Trigonal Co3RhAs4S4 from first principles

This crystal was derived from RhAsS (P213) by replacing 75% of the Rh by Co in an ordered pattern.

Method
VASP relaxed the cell in HSE06, with PBE PAW potentials (S, Co, As, Rh_pv), a 450 eV cutoff, Gaussian smearing of 0.02 eV, 25% exact exchange screened at 0.2 1/Å, and energies, forces and stresses corrected to twice the k-points along each axis by r2SCAN's change. That geometry also served for HLE17 (VASP). A copy was also relaxed with r2SCAN (VASP).

Computing times, on virtual CPUs of a shared Intel Xeon server
Method | k-points | One run
HSE06 (VASP) | 2×2×2 | not given
r2SCAN (VASP) | 5×5×5 | not given
HLE17 (VASP) | 5×5×5 | not given
DSH (VASP) | 3×3×3 | not given
PBEsol+DMFT (w2dynamics) | 6×6×6 | 11 min on 8 CPUs
One run is the wall time to compute the 12-atom cell from scratch, at fixed geometry with those k-points, plus any analysis of its bands, orbitals and charges, which differs between methods. One run of DSH (VASP) leaves out the run for its permittivity. Semilocal runs correct the energies, forces and stresses of HSE06 (VASP) for a coarse k-mesh, and a single run's time leaves them out. DMFT's k-points and times are for primitive cells, which can have fewer atoms, and one run covers its bands and all the iterations of its loop.

The properties listed below are for a state with no moment on Co. The formation energy's elemental references include the S8 molecule. Optical values are for the mean permittivity over polarisations, from direct transitions, broadened by 0.1 eV or more, and lack excitons, local fields and phonons. They have a k-mesh of their own (8×8×8), which can leave them a few per cent off. For HSE06 they come from its own bands, often on a coarser mesh. The onset of absorption is not the band gap. In tests on known crystals, it was typically 23% too low in PBEsol and 8% too low in r2SCAN, but 9% too high with the hybrid HSE06. HLE17 is the meta-GGA TPSS with its exchange raised by a quarter and its correlation halved, for band gaps. The HSE06 k-mesh is coarse, which can put its gap about 0.1 eV off. A review of the runs doubts the onset of strong absorption (10 per μm) from DSH (VASP), as the result may have an error that comes from the set-up or the analysis.

Structure
{"space_group": "R3 (No. 146, hexagonal axes)", "abc_angstrom": [7.928, 7.928, 9.673], "angles": [90, 90, 120], "sites": [["S", "9b", 0.4159, 0.0706, 0.2145], ["S", "3a", 0, 0, 0.3661], ["As", "9b", 0.0745, 0.6586, 0.2872], ["As", "3a", 0, 0, 0.1297], ["Co", "9b", 0.1626, 0.3379, 0.0812], ["Rh", "3a", 0, 0, 0.7554]]}

Properties
Band gap (eV): HSE06 gives 1.71, r2SCAN gives 0.99, HLE17 gives 0.68
Formation energy (eV/atom): HSE06 gives −0.583, r2SCAN gives −0.547
Volume per atom (Å³): HSE06 gives 14.63, r2SCAN gives 14.84
Onset of strong absorption (10 per μm), in eV: HSE06 gives 2.37, r2SCAN gives 1.60, HLE17 gives 1.30

In HSE06 the gap is indirect; the conduction edge is mainly Co d. The hybrid DSH in the program VASP disagrees on the onset of strong absorption (10 per μm), giving 3.18 eV. Dynamical mean-field theory (PBEsol+DMFT in w2dynamics; U = 7.3 eV and J = 0.88 eV on Co d; U = 4.5 eV and J = 0.67 eV on Rh d; a static U of 2 eV on As p and 3 eV on S p) describes the paramagnet at 600 K. Such results depend on U and J, and a gap is typically 0.6 eV off. The paramagnet is an insulator, whose states are 70% Co and Rh d just below the gap and 57% just above. It has a gap of about 0.9 eV and no large unscreened d moment.

Stability
At 0 K, PBEsol in the program VASP finds no imaginary vibration at the zone centre. Its HSE06 energy of mixing from RhAsS and CoAsS in the P213 structure is +10 meV/atom.